Relaxed structures: Hf5In2

The outermost plane of Hf on both faces of a (100) film of Hf5In2 was replaced by Sc, Zr or Nb. The film has 14 atoms in its cell. They relaxed, at the in-plane lattice that an earlier step gave it.

A (100) film of Hf5In2, about 13 Å thick ({211} on the underlying cubic axes), relaxed in PBEsol:
14
Lattice="3.1016 -0.0006 0 -0.005 7.6424 0 0 0 24.8462" pbc="T T F"
Hf -0.001 4.614 6.784
Hf 1.55 2.276 7.578
In 3.096 7.37 8.145
Hf 1.548 4.939 9.335
In 3.099 2.463 10.197
Hf 1.545 7.509 11.061
Hf 3.097 5.082 12.08
Hf 1.547 2.417 12.766
Hf 3.094 7.633 13.785
In 1.545 5.037 14.649
Hf 3.096 2.561 15.511
In 1.548 0.129 16.701
Hf 3.094 5.223 17.268
Hf 1.543 2.886 18.062

A (100) film of Hf5In2, about 13 Å thick ({211} on the underlying cubic axes), with Sc for the outermost Hf, relaxed in PBEsol:
14
Lattice="3.1016 -0.0006 0 -0.005 7.6424 0 0 0 24.2777" pbc="T T F"
Sc -0.001 4.711 6.374
Hf 1.55 2.32 7.351
In 3.095 7.396 7.855
Hf 1.547 4.964 9.063
In 3.099 2.504 9.944
Hf 1.545 7.533 10.786
Hf 3.097 5.088 11.743
Hf 1.547 2.411 12.534
Hf 3.094 7.608 13.492
In 1.545 4.995 14.333
Hf 3.097 2.535 15.215
In 1.549 0.103 16.423
Hf 3.094 5.18 16.927
Sc 1.544 2.789 17.904

A (100) film of Hf5In2, about 13 Å thick ({211} on the underlying cubic axes), with Zr for the outermost Hf, relaxed in PBEsol:
14
Lattice="3.1016 -0.0006 0 -0.005 7.6424 0 0 0 24.2777" pbc="T T F"
Zr 0 4.597 6.471
Hf 1.551 2.247 7.299
In 3.096 7.345 7.868
Hf 1.548 4.922 9.065
In 3.099 2.451 9.915
Hf 1.545 7.504 10.77
Hf 3.098 5.084 11.787
Hf 1.546 2.416 12.49
Hf 3.094 7.638 13.508
In 1.545 5.048 14.362
Hf 3.096 2.578 15.213
In 1.548 0.154 16.41
Hf 3.093 5.252 16.979
Zr 1.543 2.903 17.807

A (100) film of Hf5In2, about 13 Å thick ({211} on the underlying cubic axes), with Nb for the outermost Hf, relaxed in PBEsol:
14
Lattice="3.1016 -0.0006 0 -0.005 7.6424 0 0 0 24.2777" pbc="T T F"
Nb -0.002 4.075 6.982
Hf 1.548 1.802 7.242
In 3.095 6.967 7.835
Hf 1.548 4.782 9.282
In 3.099 2.289 9.759
Hf 1.545 7.433 10.771
Hf -0.004 5.068 11.911
Hf 1.546 2.432 12.367
Hf 3.099 0.066 13.507
In 1.545 5.21 14.519
Hf 3.096 2.718 14.995
In 1.548 0.533 16.443
Hf 3.096 5.698 17.035
Nb 1.545 3.425 17.295
